Computed properties of Lu5Co4Cu (P4/mmm)

Lu5Co4Cu was derived from Sc5Co4Ni (P4/mmm) by replacing Ni by Cu, then replacing Sc by Lu.

The geometry is from r2SCAN (our DFT code, 500 eV cutoff) under symmetry constraints. Single-point runs followed with AM05+SOC (VASP). Values from the hybrid HSE06 (our DFT code) and PBEsol (our DFT code) follow a separate relaxation.

Computing times, on virtual CPUs of a shared AMD EPYC server
Method | k-points | One run
r2SCAN (our DFT code) | 11×11×2 | 94 s on 2 CPUs
PBEsol (our DFT code) | 11×11×2 | 2.2 min on 1 CPU
AM05+SOC (VASP) | 11×11×2 | not given
r2SCAN (our DFT code, second run) | 11×11×2 | 56 s on 2 CPUs
HSE06 (our DFT code) | 10×10×2 | 75 s on 16 CPUs
One run is the wall time to compute the 10-atom cell from scratch, at fixed geometry with those k-points, plus any analysis of its bands, orbitals and charges, which differs between methods.

r2SCAN tends to overstate a metal's moments. HSE06 tends to make a metal's bands too wide and its moments too large, so a GGA is often nearer to measurement. The density of states is a broadened average over interpolated bands, and can be 20% or more from the value at the Fermi level itself. The spins were started parallel, and another order may lie lower.

data_Lu5Co4Cu
_symmetry_space_group_name_H-M 'P4/mmm'
_symmetry_Int_Tables_number 123
_cell_length_a 3.3
_cell_length_b 3.3
_cell_length_c 16.396
_cell_angle_alpha 90
_cell_angle_beta 90
_cell_angle_gamma 90
loop_
_atom_site_label
_atom_site_fract_x
_atom_site_fract_y
_atom_site_fract_z
Lu1 0 0 0
Lu2 0 0 0.1978
Lu3 0 0 0.3947
Co1 0.5 0.5 0.0996
Co2 0.5 0.5 0.3005
Cu1 0.5 0.5 0.5

Property | r2SCAN | HSE06 | PBEsol | AM05+SOC
Formation energy (eV/atom) | −0.240 | n/a | −0.231 | n/a
Spin moment per atom (μB) | 0.22 | 0.29 | 0.04 | 0.07
Volume per atom (Å³) | 17.86 | n/a | 16.86 | n/a
Density of states at E_F (states/eV per atom) | 0.47 | 0.52 | 0.59 | 0.68
Highest phonon at Γ (cm⁻¹) | 172 | n/a | n/a | n/a

It has no band gap in r2SCAN, and the states at the Fermi level are mainly Lu d and Co d. It has none in HSE06 either.

At 0 K, r2SCAN finds no imaginary vibration at the zone centre.